Relaxed structures: HfZr2Nb2N5

A uniaxial stress strained HfZr2Nb2N5 along [010]. Positive strain is tensile. Indices refer to the conventional cell of the ordered crystal (Cm). The atoms and the rest of the lattice relaxed, so that the only stress is the imposed one.

HfZr2Nb2N5 (Cm), -3% uniaxial strain along [010], relaxed in PBEsol (Quantum ESPRESSO):
{"group": "Cm", "cell": {"a": 10.631, "b": 3.061, "c": 7.875, "beta": 120.38}, "sites": [["Hf", "2a", 0.1053, 0.5, 0.9076], ["N", "2a", 0.0026, 0, 0.9975], ["N", "2a", 0.1007, 0.5, 0.4019], ["N", "2a", 0.1985, 0, 0.8052], ["N", "2a", 0.2978, 0.5, 0.1956], ["N", "2a", 0.4009, 0, 0.6001], ["Nb", "2a", 0.1917, 0, 0.2983], ["Nb", "2a", 0.4104, 0, 0.1039], ["Zr", "2a", 0.2993, 0.5, 0.7001], ["Zr", "2a", 0.4929, 0.5, 0.4898]]}

HfZr2Nb2N5 (Cm), -1.5% uniaxial strain along [010], relaxed in PBEsol (Quantum ESPRESSO):
{"group": "Cm", "cell": {"a": 10.558, "b": 3.109, "c": 7.832, "beta": 120.03}, "sites": [["Hf", "2a", 0.1048, 0.5, 0.9075], ["N", "2a", 0.0022, 0, 0.997], ["N", "2a", 0.101, 0.5, 0.4023], ["N", "2a", 0.1986, 0, 0.8056], ["N", "2a", 0.2978, 0.5, 0.1958], ["N", "2a", 0.4008, 0, 0.5996], ["Nb", "2a", 0.1908, 0, 0.2974], ["Nb", "2a", 0.411, 0, 0.1046], ["Zr", "2a", 0.2993, 0.5, 0.7001], ["Zr", "2a", 0.4936, 0.5, 0.4901]]}

HfZr2Nb2N5 (Cm), +1.5% uniaxial strain along [010], relaxed in PBEsol (Quantum ESPRESSO):
{"group": "Cm", "cell": {"a": 10.431, "b": 3.203, "c": 7.754, "beta": 119.47}, "sites": [["Hf", "2a", 0.1039, 0.5, 0.907], ["N", "2a", 0.002, 0, 0.9968], ["N", "2a", 0.1011, 0.5, 0.4023], ["N", "2a", 0.1987, 0, 0.8062], ["N", "2a", 0.2979, 0.5, 0.1961], ["N", "2a", 0.4008, 0, 0.599], ["Nb", "2a", 0.1901, 0, 0.2968], ["Nb", "2a", 0.4113, 0, 0.1049], ["Zr", "2a", 0.2994, 0.5, 0.7], ["Zr", "2a", 0.4948, 0.5, 0.4909]]}

HfZr2Nb2N5 (Cm), +3% uniaxial strain along [010], relaxed in PBEsol (Quantum ESPRESSO):
{"group": "Cm", "cell": {"a": 10.37, "b": 3.251, "c": 7.714, "beta": 119.23}, "sites": [["Hf", "2a", 0.1034, 0.5, 0.9068], ["N", "2a", 0.0021, 0, 0.997], ["N", "2a", 0.1011, 0.5, 0.402], ["N", "2a", 0.1987, 0, 0.8065], ["N", "2a", 0.2979, 0.5, 0.1963], ["N", "2a", 0.4008, 0, 0.5986], ["Nb", "2a", 0.1897, 0, 0.2969], ["Nb", "2a", 0.4114, 0, 0.1046], ["Zr", "2a", 0.2994, 0.5, 0.7001], ["Zr", "2a", 0.4955, 0.5, 0.4912]]}

HfZr2Nb2N5 (Cm), +3% uniaxial strain along [010], other dimensions held, relaxed in PBEsol (Quantum ESPRESSO):
{"group": "Cm", "cell": {"a": 10.491, "b": 3.251, "c": 7.793, "beta": 119.73}, "sites": [["Hf", "2a", 0.1043, 0.5, 0.9075], ["N", "2a", 0.0028, 0, 0.9964], ["N", "2a", 0.1004, 0.5, 0.4026], ["N", "2a", 0.1987, 0, 0.8065], ["N", "2a", 0.298, 0.5, 0.1964], ["N", "2a", 0.4007, 0, 0.5985], ["Nb", "2a", 0.1883, 0, 0.2975], ["Nb", "2a", 0.4126, 0, 0.1037], ["Zr", "2a", 0.2995, 0.5, 0.7001], ["Zr", "2a", 0.4947, 0.5, 0.4906]]}
